Computed properties of CuSn4AuBi4 (C2)

The starting structure is that of AuSn4 (Aea2), with 1/2 of the Au replaced by Cu and 1/2 of the Sn replaced by Bi in one ordered arrangement.

The geometry is from PBE (420 eV cutoff) under symmetry constraints. Values from the machine-learned potential PET-OMAD-S follow a separate relaxation.

Computing times, on virtual CPUs of a shared Intel Xeon (Granite Rapids) server
Method | k-points | One run
PBE | 5×5×5 | 72 s on 4 CPUs
r2SCAN | 5×5×5 | 4.2 min on 1 CPU
PET-OMAD-S | n/a | under 1 s on 1 CPU
One run is the wall time to compute the 10-atom cell from scratch, at fixed geometry with those k-points, plus any analysis of its bands, orbitals and charges, which differs between methods.

The density of states is a broadened average over interpolated bands, and can be 20% or more from the value at the Fermi level itself. PBE: This metal's shear constants change too much with the k-mesh or smearing to give.

Property | PBE | PET-OMAD-S
Formation energy (eV/atom) | 0.024 | −0.007
Volume per atom (Å³) | 27.94 | 26.35
Bulk modulus (GPa) | 50 | n/a
Density of states at E_F (states/eV per atom) | 0.52 | n/a
Highest phonon at Γ (cm⁻¹) | 134 | 137

It has no band gap in PBE, and the states at the Fermi level are mainly Bi p and Sn p.

At 0 K, PET-OMAD-S finds almost no stiffness against one strain. In PBE it is unstable against its elements.

The crystal is monoclinic (C2). Its primitive cell in fractional coordinates:
a, b, c = 7.159, 7.159, 6.606 Å; α, β, γ = 90°, 90°, 124.38°
Cu 0.5147 0.4853 0.5
Sn 0.9608 0.6921 0.6549
Sn 0.3079 0.0392 0.3451
Sn 0.4804 0.215 0.8226
Sn 0.785 0.5196 0.1774
Au 0.0298 0.9702 0
Bi 0.7037 0.9513 0.6828
Bi 0.0487 0.2963 0.3172
Bi 0.2109 0.4616 0.8082
Bi 0.5384 0.7891 0.1918